Relaxed structures: CaAuGa6

In CaAuGa6, every Au atom was replaced by Ni, Cu or Pt. Each began in the structure of CaAuGa6, and the atoms and the lattice relaxed within its symmetry.

CaAuGa6 (P4/mmm), relaxed in r2SCAN:
{"group": "P4/mmm", "cell": {"a": 4.443, "c": 7.936}, "sites": [["Au", "1b", 0, 0, 0.5], ["Ca", "1a", 0, 0, 0], ["Ga", "2h", 0.5, 0.5, 0.1528], ["Ga", "4i", 0, 0.5, 0.3221]]}

CaCuGa6 (P4/mmm), relaxed in r2SCAN:
{"group": "P4/mmm", "cell": {"a": 4.332, "c": 7.786}, "sites": [["Ca", "1a", 0, 0, 0], ["Cu", "1b", 0, 0, 0.5], ["Ga", "2h", 0.5, 0.5, 0.1549], ["Ga", "4i", 0, 0.5, 0.3324]]}

CaNiGa6 (P4/mmm), held on the lattice of CaAuGa6, relaxed in PBEsol (doubtful):
{"group": "P4/mmm", "cell": {"a": 4.422, "c": 7.927}, "sites": [["Ca", "1a", 0, 0, 0], ["Ga", "2h", 0.5, 0.5, 0.1556], ["Ga", "4i", 0, 0.5, 0.3375], ["Ni", "1b", 0, 0, 0.5]]}

CaNiGa6 (P4/mmm), held on the lattice of CaAuGa6, relaxed in r2SCAN:
{"group": "P4/mmm", "cell": {"a": 4.443, "c": 7.934}, "sites": [["Ca", "1a", 0, 0, 0], ["Ga", "2h", 0.5, 0.5, 0.1563], ["Ga", "4i", 0, 0.5, 0.338], ["Ni", "1b", 0, 0, 0.5]]}
